Trigonal RbInBiH from first principles

The starting structure is a calculated one from the Alexandria database (agm005180742).

r2SCAN: meta-GGA DFT (VASP), gave the structure
HSE06: hybrid DFT (VASP), relaxed for itself
PBEsol: plane-wave DFT (VASP), relaxed for itself
RPA@r2SCAN: random-phase approximation (VASP), at the r2SCAN geometry

Computing times, on virtual CPUs of a shared Intel Xeon server
Method | k-points | One run
r2SCAN (VASP) | 7×7×7 | not given
r2SCAN (GPAW) | 7×7×7 | 3.1 min on 4 CPUs
PBEsol (VASP) | 7×7×7 | not given
MS2 (GPAW) | 7×7×7 | 4.3 min on 4 CPUs
HSE12s (VASP) | 4×4×4 | not given
HSE06 (VASP) | 4×4×4 | not given
RPA@r2SCAN (VASP) | n/a | not given
One run is the wall time to compute the 4-atom cell from scratch, at fixed geometry with those k-points, plus any analysis of its bands, orbitals and charges, which differs between methods. Semilocal runs correct the energies, forces and stresses of HSE12s (VASP) and HSE06 (VASP) for a coarse k-mesh, and a single run's time leaves them out. The RPA's time for a cell covers about twenty starts of its program, on the primitive cell and several k-meshes, which count as one run.

Spin-orbit coupling is left out of the properties listed below, though the crystal holds Bi. The RPA's numerical error is about 5 meV per atom in a crystal with a clear gap and 15 in one without, or at times three times that, so it doesn't resolve smaller differences. The HSE06 k-mesh is coarse, which can put its gap about 0.05 eV off.

The crystal is trigonal (R3m). Its primitive cell in JSON:
{"lattice_angstrom": [[2.3551, 4.0791, 0.0], [-2.3551, 4.0791, 0.0], [0.0, -2.7194, 6.7408]], "species": ["H", "Rb", "In", "Bi"], "fractional": [[0.6131, 0.6131, 0.8392], [0.0009, 0.0009, 0.0027], [0.5225, 0.5225, 0.5675], [0.8018, 0.8018, 0.4055]]}

Rb has 3 H at 2.93 Å.

Property | r2SCAN | HSE06 | PBEsol | RPA@r2SCAN
Band gap (eV) | 0.23 | 0.42 | 0.00 | n/a
Formation energy (eV/atom) | −0.326 | −0.275 | −0.214 | −0.260
Volume per atom (Å³) | 32.38 | 32.55 | 31.26 | n/a
Bulk modulus (GPa) | 21 | n/a | 20 | n/a
Harmonic-mean electron mass (m_e) | n/a | 0.034 | n/a | n/a
Shear modulus (GPa) | 12 | n/a | 11 | n/a

The r2SCAN gap is so narrow that the bands may be crossed or inverted.

At 0 K, PBEsol finds no imaginary vibration at the zone centre.